Computed properties of PtPdCd4 (P4/mmm)

PtPdCd4 was derived from PtPdSn4 (P4/mmm) by replacing Sn by Cd.

How was it computed?
The geometry is from r2SCAN (VASP, 450 eV cutoff) under symmetry constraints. Values from PBEsol (GPAW) and the machine-learned potential PET-OMat-S follow a separate relaxation.

Computing times, on virtual CPUs of a shared Intel Xeon server
Method | k-points | One run
r2SCAN (VASP) | 9×9×6 | not given
PBEsol (GPAW) | 9×9×6 | 2.3 min on 2 CPUs
TM (VASP) | 9×9×6 | not given
PET-OMat-S | n/a | under 1 s on 1 CPU
One run is the wall time to compute the 6-atom cell from scratch, at fixed geometry with those k-points, plus any analysis of its bands, orbitals and charges, which differs between methods.

The density of states is a broadened average over interpolated bands, and can be 20% or more from the value at the Fermi level itself.

Where are the atoms?
The crystal is tetragonal (P4/mmm). Its primitive cell in fractional coordinates:
a, b, c = 4.507, 4.507, 6.409 Å; α, β, γ = 90°, 90°, 90°
Pd 0 0 0
Cd 0 0.5 0.2498
Cd 0 0.5 0.7502
Cd 0.5 0 0.2498
Cd 0.5 0 0.7502
Pt 0.5 0.5 0.5

What is known of its stability?
At 0 K, PET-OMat-S finds no imaginary vibration in a supercell of 48 atoms.

What does the calculation predict?
Property | Method and value
Volume per atom (Å³) | r2SCAN gives 21.70, PBEsol gives 20.93, PET-OMat-S gives 22.45
Bulk modulus (GPa) | PET-OMat-S gives 72
Density of states at E_F (states/eV per atom) | r2SCAN gives 0.27, PBEsol gives 0.30

It has no band gap in r2SCAN.